Relaxed structures: GaAlAsSb

One point defect at a time was put into GaAlAsSb: Sb-on-Al antisite (next to 3 As and 1 Sb); As-on-Sb antisite (next to 1 Al and 3 Ga); Sb interstitial. The perfect cell has 32 atoms. Its lattice was held, and the atoms relaxed.

GaAlAsSb (R3m), relaxed in r2SCAN:
{"group": "R3m", "cell": {"a": 4.186, "c": 41.027}, "sites": [["Al", "3a", 0, 0, 0.0049], ["Al", "3a", 0, 0, 0.4951], ["As", "3a", 0, 0, 0.0649], ["As", "3a", 0, 0, 0.8104], ["Ga", "3a", 0, 0, 0.2501], ["Ga", "3a", 0, 0, 0.7502], ["Sb", "3a", 0, 0, 0.3144], ["Sb", "3a", 0, 0, 0.5601]]}

GaAlAsSb (R3m), relaxed in r2SCAN+D3(BJ):
{"group": "R3m", "cell": {"a": 4.165, "c": 40.833}, "sites": [["Al", "3a", 0, 0, 0.505], ["Al", "3a", 0, 0, 0.9951], ["As", "3a", 0, 0, 0.1896], ["As", "3a", 0, 0, 0.9351], ["Ga", "3a", 0, 0, 0.2498], ["Ga", "3a", 0, 0, 0.7499], ["Sb", "3a", 0, 0, 0.4399], ["Sb", "3a", 0, 0, 0.6856]]}

A neutral Sb-on-Al antisite (next to 3 As and 1 Sb) in GaAlAsSb (R3m), 32-atom cell, relaxed in r2SCAN:
{"group": "R3m", "cell": {"a": 8.373, "c": 41.027}, "sites": [["Al", "3a", 0, 0, 0.9967], ["Al", "9b", 0.1668, 0.3337, 0.3275], ["Al", "9b", 0.1681, 0.3361, 0.8373], ["As", "3a", 0, 0, 0.1893], ["As", "3a", 0, 0, 0.9374], ["As", "9b", 0.1669, 0.3338, 0.2676], ["As", "9b", 0.1846, 0.3691, 0.5242], ["Ga", "3a", 0, 0, 0.25], ["Ga", "3a", 0, 0, 0.7488], ["Ga", "9b", 0.0026, 0.5013, 0.7495], ["Ga", "9b", 0.1692, 0.3385, 0.5844], ["Sb", "3a", 0, 0, 0.4388], ["Sb", "3a", 0, 0, 0.5088], ["Sb", "3a", 0, 0, 0.6847], ["Sb", "9b", 0.0013, 0.5007, 0.4393], ["Sb", "9b", 0.1682, 0.3363, 0.0187]]}

A neutral Sb-on-Al antisite (next to 3 As and 1 Sb) in GaAlAsSb (R3m), 32-atom cell, relaxed in PBEsol:
{"group": "R3m", "cell": {"a": 8.354, "c": 40.934}, "sites": [["Al", "3a", 0, 0, 0.003], ["Al", "9b", 0.0003, 0.5001, 0.0059], ["Al", "9b", 0.004, 0.502, 0.4962], ["As", "3a", 0, 0, 0.0626], ["As", "3a", 0, 0, 0.8106], ["As", "9b", 0.0005, 0.5003, 0.066], ["As", "9b", 0.0363, 0.5182, 0.8092], ["Ga", "3a", 0, 0, 0.2513], ["Ga", "3a", 0, 0, 0.7499], ["Ga", "9b", 0.0053, 0.5027, 0.749], ["Ga", "9b", 0.1676, 0.3352, 0.5837], ["Sb", "3a", 0, 0, 0.3154], ["Sb", "3a", 0, 0, 0.4907], ["Sb", "3a", 0, 0, 0.5607], ["Sb", "9b", 0.0037, 0.5019, 0.3145], ["Sb", "9b", 0.1674, 0.3349, 0.8941]]}

A neutral Sb-on-Al antisite (next to 3 As and 1 Sb) in GaAlAsSb (R3m), 32-atom cell, relaxed in r2SCAN+D3(BJ):
{"group": "R3m", "cell": {"a": 8.33, "c": 40.833}, "sites": [["Al", "3a", 0, 0, 0.5031], ["Al", "9b", 0.0002, 0.5001, 0.506], ["Al", "9b", 0.0033, 0.5017, 0.9961], ["As", "3a", 0, 0, 0.3107], ["As", "3a", 0, 0, 0.5626], ["As", "9b", 0.0005, 0.5002, 0.5659], ["As", "9b", 0.0368, 0.5184, 0.3092], ["Ga", "3a", 0, 0, 0.2501], ["Ga", "3a", 0, 0, 0.7513], ["Ga", "9b", 0.0053, 0.5027, 0.249], ["Ga", "9b", 0.1677, 0.3353, 0.0838], ["Sb", "3a", 0, 0, 0.0606], ["Sb", "3a", 0, 0, 0.8154], ["Sb", "3a", 0, 0, 0.9906], ["Sb", "9b", 0.0034, 0.5017, 0.8145], ["Sb", "9b", 0.1674, 0.3348, 0.394]]}

A neutral As-on-Sb antisite (next to 1 Al and 3 Ga) in GaAlAsSb (R3m), 32-atom cell, relaxed in r2SCAN:
{"group": "R3m", "cell": {"a": 8.373, "c": 41.027}, "sites": [["Al", "3a", 0, 0, 0.5017], ["Al", "3a", 0, 0, 0.9963], ["Al", "9b", 0.0006, 0.5003, 0.9951], ["Al", "9b", 0.0009, 0.5005, 0.5048], ["As", "3a", 0, 0, 0.1893], ["As", "3a", 0, 0, 0.44], ["As", "3a", 0, 0, 0.9354], ["As", "9b", 0.0003, 0.5001, 0.935], ["As", "9b", 0.0022, 0.5011, 0.1889], ["Ga", "3a", 0, 0, 0.2495], ["Ga", "3a", 0, 0, 0.7498], ["Ga", "9b", 0.0012, 0.5006, 0.2495], ["Ga", "9b", 0.1735, 0.347, 0.0846], ["Sb", "3a", 0, 0, 0.6855], ["Sb", "9b", 0.0002, 0.5001, 0.4398], ["Sb", "9b", 0.1679, 0.3359, 0.0198]]}

A neutral As-on-Sb antisite (next to 1 Al and 3 Ga) in GaAlAsSb (R3m), 32-atom cell, relaxed in PBEsol:
{"group": "R3m", "cell": {"a": 8.354, "c": 40.934}, "sites": [["Al", "3a", 0, 0, 0.0039], ["Al", "3a", 0, 0, 0.4983], ["Al", "9b", 0.167, 0.334, 0.3384], ["Al", "9b", 0.1672, 0.3343, 0.8285], ["As", "3a", 0, 0, 0.0648], ["As", "3a", 0, 0, 0.5601], ["As", "3a", 0, 0, 0.8107], ["As", "9b", 0.1668, 0.3337, 0.3985], ["As", "9b", 0.1679, 0.3357, 0.1444], ["Ga", "3a", 0, 0, 0.2502], ["Ga", "3a", 0, 0, 0.7504], ["Ga", "9b", 0.0139, 0.5069, 0.2487], ["Ga", "9b", 0.1672, 0.3344, 0.0837], ["Sb", "3a", 0, 0, 0.3144], ["Sb", "9b", 0.0025, 0.5012, 0.3134], ["Sb", "9b", 0.1667, 0.3334, 0.8935]]}

A neutral As-on-Sb antisite (next to 1 Al and 3 Ga) in GaAlAsSb (R3m), 32-atom cell, relaxed in r2SCAN+D3(BJ):
{"group": "R3m", "cell": {"a": 8.33, "c": 40.833}, "sites": [["Al", "3a", 0, 0, 0.5038], ["Al", "3a", 0, 0, 0.9983], ["Al", "9b", 0.167, 0.334, 0.8383], ["Al", "9b", 0.1671, 0.3343, 0.3285], ["As", "3a", 0, 0, 0.06], ["As", "3a", 0, 0, 0.3107], ["As", "3a", 0, 0, 0.5647], ["As", "9b", 0.1668, 0.3336, 0.8984], ["As", "9b", 0.1678, 0.3356, 0.6444], ["Ga", "3a", 0, 0, 0.2505], ["Ga", "3a", 0, 0, 0.7502], ["Ga", "9b", 0.0138, 0.5069, 0.7487], ["Ga", "9b", 0.1673, 0.3345, 0.5839], ["Sb", "3a", 0, 0, 0.8145], ["Sb", "9b", 0.0025, 0.5013, 0.8135], ["Sb", "9b", 0.1667, 0.3335, 0.3935]]}

A neutral Sb interstitial in GaAlAsSb (R3m), 32-atom cell, relaxed in r2SCAN:
33
Lattice="4.1863 7.2509 0 4.1863 -7.2509 0 0 -4.8339 -13.6758" pbc="T T T"
Al 2.376 -8.589 -13.496
Al 0.111 -4.819 -13.486
Al 4.244 -4.834 -13.517
Al 2.165 -1.262 -13.486
As 4.28 -4.854 -11.068
As 2.182 -1.234 -11.068
As 6.392 -1.24 -11.072
As 4.282 2.403 -11.068
Ga 2.18 -3.642 -10.351
Ga 4.287 -0.024 -10.439
Ga 4.286 -7.276 -10.347
Ga 6.38 -3.649 -10.347
As 4.314 -0.04 -8.019
As 4.31 -7.265 -7.885
As 6.383 -3.675 -7.885
As 2.16 -3.631 -7.883
Al 4.253 -9.673 -7.243
Al 2.186 -6.081 -7.233
Al 4.295 -2.428 -7.232
Al 2.277 1.136 -7.169
Sb 4.114 -4.758 -5.113
Sb 4.377 -1.911 -4.568
Sb 5.967 0.841 -4.568
Sb 2.256 1.148 -4.481
Sb 4.31 4.796 -4.547
Ga 2.103 -1.251 -3.351
Ga 4.257 2.48 -3.351
Ga 6.571 -1.343 -3.258
Ga 2.731 -3.96 -2.878
Sb 4.425 -4.938 -0.988
Sb 2.172 -1.285 -0.736
Sb 6.38 -1.233 -0.691
Sb 4.322 2.437 -0.736

A neutral Sb interstitial in GaAlAsSb (R3m), 32-atom cell, relaxed in r2SCAN+D3(BJ):
33
Lattice="4.1652 7.2143 0 4.1652 -7.2143 0 0 -4.8095 -13.6111" pbc="T T T"
Al 4.218 -4.806 -13.451
Al 2.398 -8.566 -13.445
Al 0.113 -4.794 -13.42
Al 2.154 -1.259 -13.419
As 4.258 -4.83 -11.012
As 2.169 -1.229 -11.011
As 6.368 -1.238 -11.028
As 4.261 2.393 -11.012
Ga 4.27 -0.027 -10.4
Ga 4.264 -7.238 -10.295
Ga 2.17 -3.625 -10.3
Ga 6.347 -3.631 -10.295
As 4.295 -0.042 -7.986
As 4.288 -7.225 -7.844
As 6.348 -3.658 -7.844
As 2.145 -3.61 -7.843
Al 4.228 -9.622 -7.212
Al 2.173 -6.047 -7.194
Al 4.27 -2.416 -7.195
Al 2.269 1.128 -7.137
Sb 4.08 -4.726 -5.098
Sb 4.349 -1.89 -4.542
Sb 5.925 0.836 -4.541
Sb 2.233 1.149 -4.457
Sb 4.287 4.772 -4.53
Ga 2.084 -1.235 -3.328
Ga 4.223 2.47 -3.328
Ga 6.539 -1.338 -3.235
Ga 2.705 -3.933 -2.865
Sb 4.436 -4.933 -1.028
Sb 2.162 -1.29 -0.726
Sb 6.346 -1.226 -0.681
Sb 4.31 2.431 -0.726
